Relaxed structures: Sn2GeSi

In Sn2GeSi, every Ge atom was replaced by C or Pb. Each began in the structure of Sn2GeSi, and the atoms and the lattice relaxed within its symmetry.

Sn2GeSi (P-4m2), relaxed in r2SCAN (VASP):
{"group": "P-4m2", "cell": {"a": 4.292, "c": 6.068}, "sites": [["Ge", "1a", 0, 0, 0], ["Si", "1c", 0.5, 0.5, 0.5], ["Sn", "2g", 0, 0.5, 0.7457]]}

Sn2GeSi (P-4m2), relaxed in LDA (GPAW):
{"group": "P-4m2", "cell": {"a": 4.239, "c": 5.992}, "sites": [["Ge", "1a", 0, 0, 0], ["Si", "1c", 0.5, 0.5, 0.5], ["Sn", "2g", 0, 0.5, 0.7459]]}

Sn2GeSi (P-4m2), relaxed in LAK (VASP):
{"group": "P-4m2", "cell": {"a": 4.367, "c": 6.178}, "sites": [["Ge", "1a", 0, 0, 0], ["Si", "1c", 0.5, 0.5, 0.5], ["Sn", "2g", 0, 0.5, 0.7448]]}

Sn2CSi (P-4m2), relaxed in r2SCAN (VASP):
{"group": "P-4m2", "cell": {"a": 3.904, "c": 5.597}, "sites": [["C", "1a", 0, 0, 0], ["Si", "1c", 0.5, 0.5, 0.5], ["Sn", "2g", 0, 0.5, 0.7869]]}

Sn2CSi (P-4m2), relaxed in LDA (GPAW):
{"group": "P-4m2", "cell": {"a": 3.844, "c": 5.544}, "sites": [["C", "1a", 0, 0, 0], ["Si", "1c", 0.5, 0.5, 0.5], ["Sn", "2g", 0, 0.5, 0.7893]]}

Sn2CSi (P-4m2), relaxed in LAK (VASP):
{"group": "P-4m2", "cell": {"a": 3.955, "c": 5.671}, "sites": [["C", "1a", 0, 0, 0], ["Si", "1c", 0.5, 0.5, 0.5], ["Sn", "2g", 0, 0.5, 0.7857]]}

Sn2PbSi (P-4m2), relaxed in r2SCAN (VASP):
{"group": "P-4m2", "cell": {"a": 4.475, "c": 6.47}, "sites": [["Pb", "1a", 0, 0, 0], ["Si", "1c", 0.5, 0.5, 0.5], ["Sn", "2g", 0, 0.5, 0.7226]]}

Sn2PbSi (P-4m2), relaxed in LDA (GPAW):
{"group": "P-4m2", "cell": {"a": 4.408, "c": 6.364}, "sites": [["Pb", "1a", 0, 0, 0], ["Si", "1c", 0.5, 0.5, 0.5], ["Sn", "2g", 0, 0.5, 0.7228]]}

Sn2PbSi (P-4m2), relaxed in LAK (VASP):
{"group": "P-4m2", "cell": {"a": 4.563, "c": 6.635}, "sites": [["Pb", "1a", 0, 0, 0], ["Si", "1c", 0.5, 0.5, 0.5], ["Sn", "2g", 0, 0.5, 0.7215]]}

Sn2PbSi (P-4m2), held on the lattice of Sn2GeSi, relaxed in r2SCAN (VASP):
{"group": "P-4m2", "cell": {"a": 4.294, "c": 6.061}, "sites": [["Pb", "1a", 0, 0, 0], ["Si", "1c", 0.5, 0.5, 0.5], ["Sn", "2g", 0, 0.5, 0.7208]]}

Sn2PbSi (P-4m2), held on the lattice of Sn2GeSi, relaxed in LDA (GPAW):
{"group": "P-4m2", "cell": {"a": 4.242, "c": 5.983}, "sites": [["Pb", "1a", 0, 0, 0], ["Si", "1c", 0.5, 0.5, 0.5], ["Sn", "2g", 0, 0.5, 0.721]]}

Sn2PbSi (P-4m2), held on the lattice of Sn2GeSi, relaxed in LAK (VASP):
{"group": "P-4m2", "cell": {"a": 4.369, "c": 6.171}, "sites": [["Pb", "1a", 0, 0, 0], ["Si", "1c", 0.5, 0.5, 0.5], ["Sn", "2g", 0, 0.5, 0.7214]]}
